Orthorhombic YScInN3 from first principles

YScInN3 was modelled from YScInN3 (I4mm; itself made from ScN by substitution) by rearranging the Sc and In atoms into a pattern of space group Cmmm.

Method
Structure relaxed by PBE in the program VASP. Also run on that structure: r2SCAN (VASP). Relaxed separately: the machine-learned potential PET-OMAD-S.

Computing times, on virtual CPUs of a shared server
Method | k-points | One run
PBE (VASP) | 5×5×5 | 5.3 min on 1 CPU
r2SCAN (VASP) | 5×5×5 | 3.6 min on 4 CPUs
PET-OMAD-S | n/a | under 1 s on 1 CPU
One run is the wall time to compute the 12-atom cell from scratch, at fixed geometry with those k-points, plus any analysis of its bands, orbitals and charges, which differs between methods.

Properties
Property | Method and value
Band gap (eV) | PBE gives 0.62, r2SCAN gives 1.06
Formation energy (eV/atom) | PBE gives −1.050, PET-OMAD-S gives −1.203
Volume per atom (Å³) | PBE gives 13.23, PET-OMAD-S gives 12.78
Bulk modulus (GPa) | PET-OMAD-S gives 166
Harmonic-mean electron mass (m_e) | PBE gives 0.124

In PBE the gap is direct in this ordered cell; the valence edge is mainly N p; the conduction edge is mainly In s and N s.

Stability
At 0 K, PET-OMAD-S finds no imaginary vibration in a supercell of 48 atoms. In PBE another ordering, of space group Cmcm, lies 12 meV/atom lower.

Structure
Orthorhombic, Cmmm (No. 65), with a = 4.747 Å, b = 14.012 Å, c = 4.771 Å
N 4i (0, 0.1689, 0), 4j (0, 0.3269, 1/2), 2d (0, 0, 1/2), 2b (0, 1/2, 0)
Sc 4j (0, 0.1717, 1/2)
In 4i (0, 0.3311, 0)
Y 2a (0, 0, 0), 2c (0, 1/2, 1/2)

Y has 6 N at 2.37 to 2.42 Å; Sc has 6 N at 2.18 to 2.41 Å; In has 6 N at 2.27 to 2.39 Å.